Monoclinic Bi2InSbTe3Se3 from first principles

This crystal was modelled from Bi2InSbTe6 (Cm; itself made from Bi2Te3 by substitution) by replacing 50% of the Te by Se in an ordered pattern.

PBE+D3(BJ): plane-wave DFT (VASP), gave the structure
mBJ: DFT with a model potential (VASP), at the PBE+D3(BJ) geometry
PET-OMat-S+D3(BJ): machine-learned potential, relaxed for itself

Computing times, on virtual CPUs of a shared server
Method | k-points | One run
PBE+D3(BJ) (VASP) | 5×3×5 | 2.8 min on 2 CPUs
mBJ (VASP) | 5×3×5 | 26 min on 2 CPUs
PET-OMat-S+D3(BJ) | n/a | under 1 s on 1 CPU
One run is the wall time to compute the 10-atom cell from scratch, at fixed geometry with those k-points, plus any analysis of its bands, orbitals and charges, which differs between methods.

Spin-orbit coupling is left out of the properties listed below, though the crystal holds Bi and Te.

The crystal is monoclinic (Cm). Its primitive cell in POSCAR format:
Bi2InSbTe3Se3
1.0
0 4.2047 0
-1.0285 0 7.2404
9.8401 -2.1024 -0.285
In Sb Se Te Bi
1 1 3 3 2
Direct
0.8875 0.325 0.775
0.0972 0.7081 0.1944
0.8225 0.619 0.6449
0.0059 0.9846 0.0119
0.6768 0.8797 0.3535
0.3145 0.0989 0.629
0.4948 0.4691 0.9897
0.191 0.4148 0.382
0.407 0.8084 0.814
0.6028 0.1924 0.2056

Property | Method and value
Band gap (eV) | PBE+D3(BJ) gives 0.13, mBJ gives 0.44
Formation energy (eV/atom) | PBE+D3(BJ) gives −0.283, PET-OMat-S+D3(BJ) gives −0.289
Volume per atom (Å³) | PBE+D3(BJ) gives 29.83, PET-OMat-S+D3(BJ) gives 29.67
Bulk modulus (GPa) | PET-OMat-S+D3(BJ) gives 37

At 0 K, PET-OMat-S+D3(BJ) finds no imaginary vibration in a supercell of 80 atoms. Its PBE+D3(BJ) energy of mixing from Bi2InSbTe6 and Bi2InSbSe6 in the Cm structure is +10 meV/atom.